Relaxed structures: ZrTiW2Si8

One point defect at a time was put into ZrTiW2Si8: Ti-on-Si antisite (next to 5 Si, 1 Ti, 3 W and 1 Zr); Si vacancy (next to 9 Si, 1 Ti, 2 W and 2 Zr); W vacancy. The perfect cell has 24 atoms. Its lattice was held, and the atoms relaxed.

ZrTiW2Si8 (C222), relaxed in r2SCAN (VASP):
{"group": "C222", "cell": {"a": 8.433, "b": 8.578, "c": 4.745}, "sites": [["Si", "4e", 0.1524, 0, 0], ["Si", "4f", 0.1474, 0.5, 0.5], ["Si", "8l", 0.0967, 0.2546, 0.758], ["Ti", "2b", 0, 0.5, 0], ["W", "4k", 0.25, 0.25, 0.254], ["Zr", "2d", 0, 0, 0.5]]}

ZrTiW2Si8 (C222), relaxed in PBEsol (VASP):
{"group": "C222", "cell": {"a": 8.292, "b": 8.622, "c": 4.729}, "sites": [["Si", "4e", 0.1558, 0, 0], ["Si", "4f", 0.1499, 0.5, 0.5], ["Si", "8l", 0.0929, 0.2546, 0.7575], ["Ti", "2b", 0, 0.5, 0], ["W", "4k", 0.25, 0.25, 0.2542], ["Zr", "2d", 0, 0, 0.5]]}

A neutral Ti-on-Si antisite (next to 5 Si, 1 Ti, 3 W and 1 Zr) in ZrTiW2Si8 (C222), 24-atom cell, relaxed in r2SCAN (VASP):
24
Lattice="4.2167 -4.289 4.7449 4.2167 4.289 4.7449 -4.2167 4.289 4.7449" pbc="T T T"
W 2.105 -2.104 3.558
Si 0.788 2.239 3.586
Si 1.243 0.048 4.778
Ti 4.186 -0.012 4.754
Si -2.847 4.254 4.768
Si 3.403 -2.105 5.899
Si 5.095 2.112 5.89
Ti -0.591 2.167 5.853
W 2.157 2.139 5.961
Si 2.966 -0.009 7.122
Si 5.512 0.041 7.097
Si 1.195 4.243 7.093
Si -1.286 4.303 7.099
Zr 4.196 4.3 7.124
Si 3.387 2.136 8.339
Si 0.753 2.156 8.319
W 2.086 6.393 8.26
Si -0.818 6.359 8.352
Si 7.121 0.011 9.497
Ti 4.203 0.092 9.457
Si 2.862 4.256 9.512
Si 5.049 2.104 10.635
W 2.074 2.146 10.708
Zr 4.196 4.2 11.902

A neutral Ti-on-Si antisite (next to 5 Si, 1 Ti, 3 W and 1 Zr) in ZrTiW2Si8 (C222), 24-atom cell, relaxed in PBEsol (VASP):
24
Lattice="4.1458 -4.3111 4.7288 4.1458 4.3111 4.7288 -4.1458 4.3111 4.7288" pbc="T T T"
W 2.068 -2.106 3.545
Si 0.739 2.246 3.577
Ti 4.119 -0.012 4.737
Si 1.251 0.049 4.758
Si -2.771 4.275 4.75
Si 3.378 -2.114 5.878
W 2.126 2.149 5.938
Si 4.961 2.12 5.871
Ti -0.61 2.185 5.853
Si 2.897 -0.011 7.102
Si 5.442 0.038 7.076
Si -1.277 4.328 7.076
Si 1.199 4.264 7.068
Zr 4.128 4.322 7.095
W 2.057 6.416 8.233
Si 3.368 2.143 8.308
Si 0.719 2.169 8.287
Si -0.772 6.395 8.319
Ti 4.14 0.082 9.431
Si 6.975 0.013 9.458
Si 2.804 4.285 9.48
Si 4.921 2.112 10.601
W 2.04 2.157 10.667
Zr 4.139 4.228 11.858

A neutral Si vacancy (next to 9 Si, 1 Ti, 2 W and 2 Zr) in ZrTiW2Si8 (C222), 24-atom cell, relaxed in r2SCAN (VASP):
23
Lattice="4.2167 -4.289 4.7449 4.2167 4.289 4.7449 -4.2167 4.289 4.7449" pbc="T T T"
Zr 0.034 -0.011 2.349
Si 0.81 2.194 3.588
Si 1.294 0 4.745
Ti 4.209 0 4.745
Ti 0.045 4.289 4.745
Si 2.891 4.289 4.745
Si 5.004 2.106 5.811
Si 3.482 -2.132 5.879
W 2.099 2.136 5.945
Si -0.831 2.207 5.885
Si -1.304 4.322 7.043
Zr 0.034 0.011 7.141
Si 5.454 0.036 7.093
Si 1.237 4.253 7.141
Si 2.913 -0.033 7.192
W 6.316 2.153 8.29
W 2.105 6.348 8.261
Si 3.386 2.082 8.35
Si 0.788 2.183 8.424
Si -0.735 6.421 8.356
Si 2.925 4.289 9.49
Si 5.027 2.095 10.646
W 2.105 2.23 10.718

A neutral Si vacancy (next to 9 Si, 1 Ti, 2 W and 2 Zr) in ZrTiW2Si8 (C222), 24-atom cell, relaxed in PBEsol (VASP):
23
Lattice="4.1458 -4.3111 4.7288 4.1458 4.3111 4.7288 -4.1458 4.3111 4.7288" pbc="T T T"
Zr 0.024 -0.008 2.346
Si 0.769 2.208 3.574
Si 1.301 0 4.729
Ti 4.136 0 4.729
Ti 0.033 4.311 4.729
Si 2.851 4.311 4.729
Si 4.901 2.13 5.794
Si 3.437 -2.134 5.87
Si -0.78 2.216 5.872
W 2.067 2.152 5.924
Si -1.301 4.335 7.016
Zr 0.024 0.008 7.111
Si 5.378 0.036 7.069
Si 1.233 4.275 7.118
Si 2.845 -0.024 7.17
W 2.075 6.387 8.235
Si 3.366 2.095 8.315
W 6.213 2.159 8.263
Si -0.709 6.446 8.316
Si 0.755 2.181 8.393
Si 2.851 4.311 9.458
Si 4.914 2.103 10.613
W 2.075 2.235 10.681

A neutral W vacancy in ZrTiW2Si8 (C222), 24-atom cell, relaxed in r2SCAN (VASP):
23
Lattice="4.2167 -4.289 4.7449 4.2167 4.289 4.7449 -4.2167 4.289 4.7449" pbc="T T T"
W 2.108 -2.145 3.53
W -2.108 2.145 3.56
Si 0.759 2.181 3.6
Si 1.326 -0.009 4.752
Si -2.732 4.336 4.825
Si 3.404 -2.113 5.888
W 2.108 2.145 5.947
Si 4.971 2.106 5.891
Si -0.755 2.183 5.891
Si 5.603 -0.04 7.035
Si -1.386 4.329 7.035
Si 2.998 -0.014 7.106
Si 1.219 4.303 7.106
Zr 0.018 -0.001 7.162
Zr 4.198 4.29 7.162
Si 3.448 2.082 8.347
Si 0.769 2.207 8.347
Si -0.759 6.397 8.345
Ti 4.24 0.004 9.445
Ti -0.023 4.285 9.445
Si 7.107 0.009 9.497
Si 2.732 4.242 9.57
Si 5.029 2.113 10.633

A neutral W vacancy in ZrTiW2Si8 (C222), 24-atom cell, relaxed in PBEsol (VASP):
23
Lattice="4.1458 -4.3111 4.7288 4.1458 4.3111 4.7288 -4.1458 4.3111 4.7288" pbc="T T T"
W 2.073 -2.156 3.519
W -2.073 2.156 3.551
Si 0.731 2.186 3.578
Si 1.316 -0.011 4.734
Si -2.687 4.367 4.808
Si 3.38 -2.122 5.872
Si 4.872 2.116 5.876
Si -0.726 2.196 5.876
W 2.073 2.156 5.924
Si 5.515 -0.046 7.01
Si -1.369 4.357 7.01
Zr 0.024 0.006 7.137
Si 2.93 -0.016 7.085
Si 1.216 4.327 7.085
Zr 4.122 4.305 7.137
Si 3.411 2.086 8.321
Si 0.734 2.225 8.321
Si -0.731 6.436 8.307
Ti 4.171 -0.004 9.414
Ti -0.025 4.315 9.414
Si 6.976 0.011 9.463
Si 2.687 4.255 9.537
Si 4.912 2.122 10.601
